Crystal record: Li6Br2ICl3 (P1)

Li6Br2ICl3 was built from Li3BrI2 (Imm2) by replacing 75% of the I by Cl in an ordered pattern.

The geometry is from r2SCAN (our DFT code, 500 eV cutoff). Single-point runs followed with G0W0@PBEsol (VASP).

Computing times, on virtual CPUs of a shared AMD EPYC server
Method | k-points | One run
r2SCAN (our DFT code) | 4×4×4 | 2 min on 1 CPU
r2SCAN+D3(BJ) (VASP) | 4×4×4 | not given
HSE06 (Quantum ESPRESSO) | 3×2×3 | not given
G0W0@PBEsol (VASP) | 3×2×3 | not given
evGW0@r2SCAN (VASP) | 2×2×2 | not given
G0W0+BSE (VASP) | 3×3×3 | not given
One run is the wall time to compute the 12-atom cell from scratch, at fixed geometry with those k-points, plus any analysis of its bands, orbitals and charges, which differs between methods. The time of a method with +BSE in its name includes its semilocal bands and screening, but not the run whose gap it borrows.

The G0W0@PBEsol gap is rough, as its basis and k-mesh aren't fully converged. Spin-orbit coupling is left out of the properties listed below, though the crystal holds I. The formation energy's elemental references include the Br2 molecule and the I2 molecule.

data_Li6Br2ICl3
_symmetry_space_group_name_H-M 'P1'
_symmetry_Int_Tables_number 1
_cell_length_a 7.027
_cell_length_b 7.043
_cell_length_c 7.055
_cell_angle_alpha 60.07
_cell_angle_beta 80.58
_cell_angle_gamma 70.81
loop_
_atom_site_label
_atom_site_fract_x
_atom_site_fract_y
_atom_site_fract_z
Li1 0.9864 0.9699 0.0401
Li2 0.4753 0.4762 0.9965
Li3 0.0047 0.6281 0.6519
Li4 0.4515 0.174 0.6522
Li5 0.4935 0.816 0.3533
Li6 0.0022 0.3521 0.3063
Br1 0.8588 0.3649 0.9957
Br2 0.3634 0.8534 0.0133
Cl1 0.8601 0.6906 0.3392
Cl2 0.3604 0.1979 0.3254
I1 0.8625 0.0301 0.6627
Cl3 0.3613 0.5271 0.6636

Method | Band gap (eV) | Formation energy (eV/atom) | Volume per atom (Å³) | Mean static permittivity
r2SCAN | 5.38 | −1.882 | 23.82 | 4.8
G0W0@PBEsol | 6.94 | n/a | n/a | n/a

In r2SCAN the gap is nearly direct in this ordered cell; the valence edge is mainly I p. The self-consistent evGW0@r2SCAN in the program VASP gives a band gap of 7.66 eV. mBEEF in the program VASP has no result, as its relaxation didn't settle in 14 steps. Excitons were added by the Bethe-Salpeter equation (G0W0+BSE, in VASP), on PBEsol bands moved rigidly to the gap of G0W0@PBEsol. The equation's k-mesh and limited bands can put its refractive index 5% off, or 10% near the absorption edge. Too narrow a borrowed gap puts the excitons too low by as much, and an index too high. In G0W0+BSE, the mean refractive index at 589 nm is 1.78.

At 0 K, r2SCAN finds no imaginary vibration at the zone centre. Its r2SCAN energy of mixing from Li3BrI2 and Li3BrCl2 in the Imm2 structure is +10 meV/atom.